Relaxed structures: CdZn2O3

The amount of N in CdZn2O3 was varied, by putting it in place of one O atom (next to 4 Zn) in cells of 24 and 12 atoms. In each cell the atoms and the lattice relaxed.

CdZn2O3 (P3m1), relaxed in PBE (Quantum ESPRESSO):
{"group": "P3m1", "cell": {"a": 3.361, "c": 8.432}, "sites": [["Cd", "1a", 0, 0, 0.6736], ["O", "1a", 0, 0, 0.9375], ["O", "1b", "1/3", "2/3", 0.248], ["O", "1c", "2/3", "1/3", 0.5558], ["Zn", "1b", "1/3", "2/3", 0.0123], ["Zn", "1c", "2/3", "1/3", 0.3228]]}

N substituting for O (next to 4 Zn) in CdZn2O3 (P3m1), 8.33% N, spin-polarized, relaxed in PBE (Quantum ESPRESSO):
{"group": "P3m1", "cell": {"a": 6.711, "c": 8.441}, "sites": [["Cd", "1b", "1/3", "2/3", 0.6765], ["Cd", "3d", 0.333, 0.1665, 0.6726], ["N", "1a", 0, 0, 0.249], ["O", "1b", "1/3", "2/3", 0.9388], ["O", "1c", "2/3", "1/3", 0.5551], ["O", "3d", 0.0011, 0.5006, 0.2487], ["O", "3d", 0.1681, 0.3361, 0.5554], ["O", "3d", 0.3335, 0.1667, 0.9356], ["Zn", "1a", 0, 0, 0.0167], ["Zn", "1c", "2/3", "1/3", 0.3223], ["Zn", "3d", 0.1629, 0.3258, 0.3218], ["Zn", "3d", 0.5004, 0.0008, 0.013]]}

N substituting for O (next to 4 Zn) in CdZn2O3 (P3m1), 16.7% N, spin-polarized, relaxed in PBE (Quantum ESPRESSO):
12
Lattice="3.3394 0 0 -1.6697 2.892 0 0 0 16.9869" pbc="T T T"
Zn 0 0 0.146
N 0 0 2.123
Zn 0 1.928 2.741
O 0 1.928 4.731
Cd 1.67 0.964 5.732
O 1.67 0.964 7.955
Zn 0 0 8.602
O 0 0 10.583
Zn 0 1.928 11.238
O 0 1.928 13.191
Cd 1.67 0.964 14.216
O 1.67 0.964 16.416
